Mg3SiS2F6 (P-3m1)

This crystal was built from Hg3SiS2F6 (P-3m1) by replacing Hg by Mg.

The geometry is from HSE06+D3 (VASP, 520 eV cutoff) under symmetry constraints. Values from r2SCAN+D3(BJ) (VASP) and the machine-learned potential SevenNet-l3i5+D3(BJ) follow a separate relaxation.

Computing times, on virtual CPUs of a shared AMD EPYC server
Method | k-points | One run
HSE06+D3 (VASP) | 3×3×4 | 8.2 min on 12 CPUs
r2SCAN+D3(BJ) (VASP) | 4×4×6 | 4.6 min on 1 CPU
MS0 (VASP) | 4×4×6 | 6.4 min on 1 CPU
DD-r2SCANH (VASP) | 2×2×3 | 3.7 min on 2 CPUs
HSE06+BSE (VASP) | 4×4×6 | 19 min on 16 CPUs
SevenNet-l3i5+D3(BJ) | n/a | under 1 s on 1 CPU
One run is the wall time to compute the 12-atom cell from scratch, at fixed geometry with those k-points, plus any analysis of its bands, orbitals and charges, which differs between methods. One run of DD-r2SCANH (VASP) leaves out the run for its permittivity. Semilocal runs correct the energies, forces and stresses of HSE06+D3 (VASP) for a coarse k-mesh, and a single run's time leaves them out. The time of a method with +BSE in its name includes its semilocal bands and screening, but not the run whose gap it borrows.

An atom moved by 1.8 Å as the cell relaxed, so its bonds may not be those that it was built with. A machine-learned potential finds that this structure, once disturbed, distorts and gains at least 105 meV per atom. The formation energy's elemental references include the S8 molecule. HSE06+D3 (VASP): In tests on layered crystals, this functional mostly had a layer's own lattice within 1%, but put the layers 2 to 3% too far apart. The HSE06+D3 k-mesh is coarse, which can put its gap about 0.05 eV off.

The crystal is trigonal, P-3m1 (No. 164), with a = 6.644 Å, c = 4.132 Å. Its sites are F 6i (0.2445, 0.1223, 0.265); Si 1b (0, 0, 1/2); S 2d (1/3, 2/3, 0.317); Mg 3e (0, 1/2, 0). Si has 6 F at 1.71 Å.

At 0 K, SevenNet-l3i5+D3(BJ) finds it unstable, with imaginary vibration at the zone centre (down to 180i cm⁻¹).

Band gap (eV): HSE06+D3 gives 4.93, r2SCAN+D3(BJ) gives 4.47
Formation energy (eV/atom): r2SCAN+D3(BJ) gives −2.749, SevenNet-l3i5+D3(BJ) gives −2.530
Volume per atom (Å³): HSE06+D3 gives 13.16, r2SCAN+D3(BJ) gives 12.81, SevenNet-l3i5+D3(BJ) gives 12.33
Bulk modulus (GPa): SevenNet-l3i5+D3(BJ) gives 67
Harmonic-mean electron mass (m_e): r2SCAN+D3(BJ) gives 0.353
Harmonic-mean hole mass (m_e): r2SCAN+D3(BJ) gives 0.99

In HSE06+D3 the gap is direct; the valence edge is mainly S p. The hybrid DD-r2SCANH in the program VASP disagrees on the band gap, giving 6.49 eV. Excitons were added by the Bethe-Salpeter equation (HSE06+BSE, in VASP), on PBEsol bands moved rigidly to the gap of HSE06+D3. The equation's k-mesh and limited bands can put its refractive index 5% off, or 10% near the absorption edge. HSE06's gap is often 1 to 3 eV too narrow in a wide-gap crystal, and about 1 eV in a thin film, which puts the excitons too low by as much, and an index up to 15% too high. In HSE06+BSE, the mean refractive index at 589 nm is 1.95.